Relaxed structures: PbSi2Ge3

Biaxial strain was applied to PbSi2Ge3 in the (010) plane. Positive strain is tensile. The atoms and the rest of the lattice relaxed, so that the only stress is the imposed one.

PbSi2Ge3 (C222), -3% biaxial strain in the (010) plane, relaxed in PBE (VASP):
{"group": "C222", "cell": {"a": 5.663, "b": 17.942, "c": 5.714}, "sites": [["Ge", "4k", 0.25, 0.25, 0.1996], ["Ge", "8l", 0.2346, 0.0769, 0.7578], ["Pb", "4h", 0, 0.3317, 0.5], ["Si", "2b", 0, 0.5, 0], ["Si", "2d", 0, 0, 0.5], ["Si", "4g", 0, 0.1606, 0]]}

PbSi2Ge3 (C222), -1.5% biaxial strain in the (010) plane, relaxed in PBE (VASP):
{"group": "C222", "cell": {"a": 5.751, "b": 17.737, "c": 5.802}, "sites": [["Ge", "4k", 0.25, 0.25, 0.2014], ["Ge", "8l", 0.2343, 0.077, 0.758], ["Pb", "4h", 0, 0.332, 0.5], ["Si", "2b", 0, 0.5, 0], ["Si", "2d", 0, 0, 0.5], ["Si", "4g", 0, 0.1608, 0]]}

PbSi2Ge3 (C222), +1.5% biaxial strain in the (010) plane, relaxed in PBE (VASP):
{"group": "C222", "cell": {"a": 5.926, "b": 17.321, "c": 5.979}, "sites": [["Ge", "4k", 0.25, 0.25, 0.2043], ["Ge", "8l", 0.2338, 0.0771, 0.7585], ["Pb", "4h", 0, 0.3324, 0.5], ["Si", "2b", 0, 0.5, 0], ["Si", "2d", 0, 0, 0.5], ["Si", "4g", 0, 0.1611, 0]]}

PbSi2Ge3 (C222), +3% biaxial strain in the (010) plane, relaxed in PBE (VASP):
{"group": "C222", "cell": {"a": 6.013, "b": 17.104, "c": 6.067}, "sites": [["Ge", "4k", 0.25, 0.25, 0.2052], ["Ge", "8l", 0.2334, 0.0772, 0.7588], ["Pb", "4h", 0, 0.3326, 0.5], ["Si", "2b", 0, 0.5, 0], ["Si", "2d", 0, 0, 0.5], ["Si", "4g", 0, 0.1613, 0]]}

PbSi2Ge3 (C222), +3% biaxial strain in the (010) plane, other dimensions held, relaxed in PBE (VASP):
{"group": "C222", "cell": {"a": 6.013, "b": 17.53, "c": 6.067}, "sites": [["Ge", "4k", 0.25, 0.25, 0.2055], ["Ge", "8l", 0.2335, 0.0773, 0.7586], ["Pb", "4h", 0, 0.3327, 0.5], ["Si", "2b", 0, 0.5, 0], ["Si", "2d", 0, 0, 0.5], ["Si", "4g", 0, 0.1615, 0]]}
